Relaxed structures: Hf2ZrBC2

A uniaxial stress strained Hf2ZrBC2 along [0001]. Positive strain is tensile. The atoms and the rest of the lattice relaxed, so that the only stress is the imposed one.

Hf2ZrBC2 (P3m1), -1% uniaxial strain along [0001], relaxed in PBE (VASP):
{"group": "P3m1", "cell": {"a": 3.325, "c": 8.231}, "sites": [["B", "1a", 0, 0, 0.1692], ["C", "1b", "1/3", "2/3", 0.5033], ["C", "1c", "2/3", "1/3", 0.8268], ["Hf", "1a", 0, 0, 0.6657], ["Hf", "1c", "2/3", "1/3", 0.347], ["Zr", "1b", "1/3", "2/3", 0.9879]]}

Hf2ZrBC2 (P3m1), +1% uniaxial strain along [0001], relaxed in PBE (VASP):
{"group": "P3m1", "cell": {"a": 3.308, "c": 8.398}, "sites": [["B", "1a", 0, 0, 0.1693], ["C", "1b", "1/3", "2/3", 0.5039], ["C", "1c", "2/3", "1/3", 0.8262], ["Hf", "1a", 0, 0, 0.6658], ["Hf", "1c", "2/3", "1/3", 0.3483], ["Zr", "1b", "1/3", "2/3", 0.9866]]}

Hf2ZrBC2 (P3m1), +2% uniaxial strain along [0001], relaxed in PBE (VASP):
{"group": "P3m1", "cell": {"a": 3.3, "c": 8.481}, "sites": [["B", "1a", 0, 0, 0.1693], ["C", "1b", "1/3", "2/3", 0.5042], ["C", "1c", "2/3", "1/3", 0.8258], ["Hf", "1a", 0, 0, 0.6658], ["Hf", "1c", "2/3", "1/3", 0.349], ["Zr", "1b", "1/3", "2/3", 0.9859]]}

Hf2ZrBC2 (P3m1), +2% uniaxial strain along [0001], other dimensions held, relaxed in PBE (VASP):
{"group": "P3m1", "cell": {"a": 3.317, "c": 8.481}, "sites": [["B", "1a", 0, 0, 0.1693], ["C", "1b", "1/3", "2/3", 0.5042], ["C", "1c", "2/3", "1/3", 0.8258], ["Hf", "1a", 0, 0, 0.6658], ["Hf", "1c", "2/3", "1/3", 0.349], ["Zr", "1b", "1/3", "2/3", 0.9859]]}
